Crystal record: IrCo6Pt5 (Cmmm)

This crystal was derived from IrCo6Ni5 (Cmmm) by replacing Ni by Pt.

We optimised the atoms and lattice with plane-wave r2SCAN, keeping the symmetry. We then ran the hybrid HSE06 on the result. For comparison we relaxed it with PBEsol and the machine-learned potential SevenNet-l3i5.

Computing times, on virtual CPUs of a shared AMD EPYC server
Method | k-points | One run
r2SCAN | 10×10×5 | 2.7 min on 4 CPUs
PBEsol | 10×10×5 | 2.6 min on 2 CPUs
r2SCAN+rVV10 | 10×10×5 | 2.4 min on 2 CPUs
HSE06 | 10×10×5 | 3.4 min on 16 CPUs
HSE12 | 10×10×5 | 4.8 min on 16 CPUs
SevenNet-l3i5 | n/a | under 1 s on 1 CPU
PBEsol+DMFT (w2dynamics) | 10×10×6 | not given
One run is the wall time to compute the 12-atom cell from scratch, at fixed geometry with those k-points, plus any analysis of its bands, orbitals and charges, which differs between methods. DMFT's k-points and times are for primitive cells, which can have fewer atoms, and one run covers its bands and all the iterations of its loop.

r2SCAN tends to overstate a metal's moments. HSE06 tends to make a metal's bands too wide and its moments too large, so a GGA is often nearer to measurement. The density of states is a broadened average over interpolated bands, and can be 20% or more from the value at the Fermi level itself. The spins were started parallel, and another order may lie lower.

Property | r2SCAN | HSE06 | PBEsol | SevenNet-l3i5
Formation energy (eV/atom) | −0.113 | n/a | −0.035 | −0.081
Spin moment per atom (μB) | 1.27 | 1.27 | 1.10 | n/a
Volume per atom (Å³) | 13.31 | n/a | 12.86 | 13.42
Bulk modulus (GPa) | n/a | n/a | n/a | 212
Density of states within 0.4 eV of E_F (states/eV per atom) | 0.84 | 0.48 | 1.29 | n/a
Highest phonon at Γ (cm⁻¹) | n/a | n/a | 271 | 288

It has no band gap in r2SCAN, and the states at the Fermi level are mainly Co d. It has none in HSE06 or HSE12 either. Dynamical mean-field theory (PBEsol+DMFT in w2dynamics; U = 7.3 eV and J = 0.88 eV on Co d) describes the paramagnet at 600 K. Such results depend on U and J. The paramagnet is a metal whose quasiparticles are damped, so its mass enhancement is rough. It has a mass enhancement of 2.6 and unscreened d moments of up to 1.2 μB.

At 0 K, PBEsol finds no imaginary vibration at the zone centre, though SevenNet-l3i5 finds it unstable, with imaginary vibration in a supercell of 48 atoms (down to 55i cm⁻¹).

Orthorhombic, Cmmm (No. 65), with a = 3.841 Å, b = 11.237 Å, c = 7.401 Å
Co 4k (0, 0, 0.252), 8n (0, 0.3372, 0.252)
Pt 2b (0, 1/2, 0), 4i (0, 0.1676, 0), 4j (0, 0.1668, 1/2)
Ir 2c (0, 1/2, 1/2)